Crystal record: Ag2ZnSnS2Se2 (Fmm2)

Ag2ZnSnS2Se2 was modelled from Ag2HgGeS2Se2 (Fmm2) by replacing Hg by Zn, then replacing Ge by Sn.

How was it computed?
r2SCAN: meta-GGA DFT (our DFT code), gave the structure
HSE06: hybrid DFT (VASP), relaxed for itself
PBEsol: plane-wave DFT (our DFT code), relaxed for itself

Computing times, on virtual CPUs of a shared AMD EPYC server
Method | k-points | One run
r2SCAN (our DFT code) | 6×6×6 | 1.8 min on 1 CPU
PBEsol (our DFT code) | 6×6×6 | 69 s on 1 CPU
r2SCAN+rVV10 (VASP) | 6×6×6 | not given
HSE12 (our DFT code) | 3×3×3 | 1.7 min on 1 CPU
HSE06 (VASP) | 3×3×3 | not given
One run is the wall time to compute the 8-atom cell from scratch, at fixed geometry with those k-points, plus any analysis of its bands, orbitals and charges, which differs between methods. Semilocal runs correct the energies, forces and stresses of HSE12 (our DFT code) and HSE06 (VASP) for a coarse k-mesh, and a single run's time leaves them out.

The formation energy's elemental references include the S8 molecule. The HSE06 k-mesh is coarse, which can put its gap about 0.05 eV off.

Where are the atoms?
The crystal is orthorhombic (Fmm2). Its primitive cell in extended XYZ format, in Å:
8
Lattice="0 4.0453 6.1939 3.9205 0 6.1939 3.9205 4.0453 0" pbc="T T T"
S 1.937 4.045 4.673
S 5.904 4.045 4.673
Sn 3.92 4.045 3.236
Se 3.92 2.1 7.989
Se 3.92 5.99 7.989
Ag 1.96 2.023 6.191
Ag 5.881 6.068 12.385
Zn 3.92 4.045 9.52

Zn has 2 S at 2.36 and 2 Se at 2.48 Å; Ag has 2 S at 2.53 and 2 Se at 2.66 Å; Sn has 2 S at 2.45 and 2 Se at 2.55 Å.

What does the calculation predict?
Property | r2SCAN | HSE06 | PBEsol
Band gap (eV) | 0.26 | 0.92 | 0.00
Formation energy (eV/atom) | −0.455 | −0.461 | −0.341
Volume per atom (Å³) | 24.56 | 24.83 | 23.86
Bulk modulus (GPa) | n/a | n/a | 61
Harmonic-mean electron mass (m_e) | n/a | 0.135 | n/a
Harmonic-mean hole mass (m_e) | n/a | 0.32 | n/a

The r2SCAN gap is so narrow that the bands may be crossed or inverted. The hybrid HSE12 in our DFT code disagrees on the band gap, giving 1.22 eV.

What is known of its stability?
At 0 K, r2SCAN finds no imaginary vibration at the zone centre.